Relaxed structures: GaSb

The outermost plane of Sb on both faces of a (10-10) film of GaSb was replaced by P or As. The film has 8 atoms in its cell. They relaxed, at the in-plane lattice that an earlier step gave it.

A (10-10) film of GaSb, about 8 Å thick, relaxed in PBEsol (VASP):
8
Lattice="4.3071 0 0 0 7.0972 0 0 0 17.9747" pbc="T T F"
Sb 2.154 4.373 6.195
Ga 2.154 6.784 7.113
Ga 0 3.771 7.641
Sb 0 1.041 7.765
Sb 0 4.59 10.209
Ga 0 0.222 10.334
Ga 2.154 3.235 10.861
Sb 2.154 0.824 11.78

A (10-10) film of GaSb, about 8 Å thick, with P for the outermost Sb, relaxed in PBEsol (VASP):
8
Lattice="4.3071 0 0 0 7.0972 0 0 0 18.5809" pbc="T T F"
P 2.154 4.463 6.933
Ga 2.154 6.672 7.487
Sb 0 1.012 7.968
Ga 0 3.822 7.997
Ga 0 0.274 10.584
Sb 0 4.56 10.613
Ga 2.154 3.123 11.094
P 2.154 0.915 11.648

A (10-10) film of GaSb, about 8 Å thick, with As for the outermost Sb, relaxed in PBEsol (VASP):
8
Lattice="4.3071 0 0 0 7.0972 0 0 0 18.5809" pbc="T T F"
As 2.154 4.425 6.766
Ga 2.154 6.706 7.468
Sb 0 1.026 7.997
Ga 0 3.811 7.981
Ga 0 0.263 10.6
Sb 0 4.575 10.584
Ga 2.154 3.157 11.113
As 2.154 0.877 11.815
